Tetragonal SnGeS4 from first principles

SnGeS4 was derived from SnGeO4 (P-421m; itself made from SnO2 by substitution) by replacing O by S.

We optimised the atoms and lattice with plane-wave PBEsol in our DFT code, keeping the symmetry. For comparison we relaxed it with the machine-learned potential MACE-MPA-0+D3(BJ) and r2SCAN (our DFT code).

Computing times, on virtual CPUs of a shared Intel Xeon (Granite Rapids) server
Method | k-points | One run
PBEsol (our DFT code) | 5×5×4 | 84 s on 1 CPU
r2SCAN (our DFT code) | 5×5×4 | 54 s on 1 CPU
MACE-MPA-0+D3(BJ) | n/a | under 1 s on 1 CPU
One run is the wall time to compute the 12-atom cell from scratch, at fixed geometry with those k-points, plus any analysis of its bands, orbitals and charges, which differs between methods.

A machine-learned potential finds that this structure, once disturbed, distorts and gains at least 166 meV per atom. The formation energy's elemental references include the S8 molecule.

Tetragonal, P-421m (No. 113), with a = 5.936 Å, c = 7.286 Å
S 4e (0.312, 0.188, 0.138), 4e (0.304, 0.196, 0.614)
Ge 2c (1/2, 0, 0.382)
Sn 2c (0, 1/2, 0.129)

Sn has 6 S at 2.50 to 2.62 Å; Ge has 6 S at 2.36 to 2.55 Å.

At 0 K, PBEsol finds it unstable, with imaginary vibration at the zone centre (down to 130i cm⁻¹).

Method | Formation energy (eV/atom) | Volume per atom (Å³) | Highest TO phonon at Γ (cm⁻¹)
PBEsol | −0.155 | 21.40 | 370
MACE-MPA-0+D3(BJ) | −0.240 | 21.28 | 346
r2SCAN | −0.183 | 21.86 | n/a

It has no band gap in PBEsol. Local-orbital PBE in the program CP2K disagrees on the formation energy, giving −0.030 eV/atom.